Relaxed structures: HfNi2Si2

Films of HfNi2Si2 with (100) faces were cut to different thicknesses. Each has the bulk's composition, and bare surfaces. The in-plane lattice was held at the bulk's, and all atoms relaxed.

The (100) surface of HfNi2Si2 (I4/mmm), 3.8 Å film, relaxed in PBE (Quantum ESPRESSO):
10
Lattice="9.6911 0 0 0 3.7544 0 0 0 14.8762" pbc="T T F"
Si 1.301 1.877 6.243
Si 8.39 1.877 6.243
Ni 2.469 0 6.6
Ni 7.222 0 6.6
Hf 4.846 1.877 7.17
Hf 0 0 7.706
Ni 2.377 1.877 8.276
Ni 7.314 1.877 8.276
Si 3.545 0 8.633
Si 6.146 0 8.633

The (100) surface of HfNi2Si2 (I4/mmm), 5.6 Å film, relaxed in PBE (Quantum ESPRESSO):
15
Lattice="9.6911 0 0 0 3.7544 0 0 0 16.7525" pbc="T T F"
Si 1.188 1.877 6.278
Si 8.503 1.877 6.278
Ni 2.368 0 6.578
Ni 7.323 0 6.578
Hf 4.846 1.877 6.806
Hf 0 0 8.376
Si 3.641 0 8.376
Si 6.05 0 8.376
Ni 2.269 1.877 8.376
Ni 7.423 1.877 8.376
Hf 4.846 1.877 9.946
Ni 2.368 0 10.175
Ni 7.323 0 10.175
Si 1.188 1.877 10.474
Si 8.503 1.877 10.474

The (100) surface of HfNi2Si2 (I4/mmm), 7.5 Å film, relaxed in PBE (Quantum ESPRESSO):
20
Lattice="9.6911 0 0 0 3.7544 0 0 0 18.6287" pbc="T T F"
Si 1.194 1.877 6.277
Si 8.497 1.877 6.277
Ni 2.398 0 6.571
Ni 7.293 0 6.571
Hf 4.846 1.877 6.801
Hf 0 0 8.288
Ni 2.366 1.877 8.328
Ni 7.325 1.877 8.328
Si 3.683 0 8.419
Si 6.008 0 8.419
Si 1.162 1.877 10.209
Si 8.529 1.877 10.209
Ni 2.48 0 10.301
Ni 7.211 0 10.301
Hf 4.846 1.877 10.341
Hf 0 0 11.828
Ni 2.448 1.877 12.058
Ni 7.243 1.877 12.058
Si 3.652 0 12.352
Si 6.039 0 12.352
